Computed properties of Fe3NiO4 (Pmmm)

The starting structure is that of FeO (Fm-3m), with 1/4 of the Fe replaced by Ni in one ordered arrangement.

Method
PBEsol: plane-wave DFT (VASP), gave the structure
PET-OMat-S: machine-learned potential, relaxed for itself

Computing times, on virtual CPUs of a shared server
Method | k-points | One run
PBEsol (VASP) | 12×8×6 | 3.5 min on 8 CPUs
PET-OMat-S | n/a | under 1 s on 1 CPU
One run is the wall time to compute the 8-atom cell from scratch, at fixed geometry with those k-points, plus any analysis of its bands, orbitals and charges, which differs between methods.

The density of states is a broadened average over interpolated bands, and can be 20% or more from the value at the Fermi level itself. PBEsol often misses the gap of magnetic compounds like this one. The spins were started parallel, and another order may lie lower.

Structure
The crystal is orthorhombic, Pmmm (No. 47), with a = 3.005 Å, b = 4.230 Å, c = 5.954 Å. Its sites are O 1g (0, 1/2, 1/2), 1e (0, 1/2, 0), 2s (1/2, 0, 0.255); Fe 1a (0, 0, 0), 2t (1/2, 1/2, 0.250); Ni 1c (0, 0, 1/2).

Stability
At 0 K, PET-OMat-S finds no imaginary vibration in a supercell of 32 atoms.

Properties
Formation energy (eV/atom): PBEsol gives −0.810
Spin moment per atom (μB): PBEsol gives 1.75
Volume per atom (Å³): PBEsol gives 9.46, PET-OMat-S gives 10.38
Bulk modulus (GPa): PET-OMat-S gives 144
Density of states at E_F (states/eV per atom): PBEsol gives 0.75

It has no band gap in PBEsol, and the states at the Fermi level are mainly Fe d and Ni d.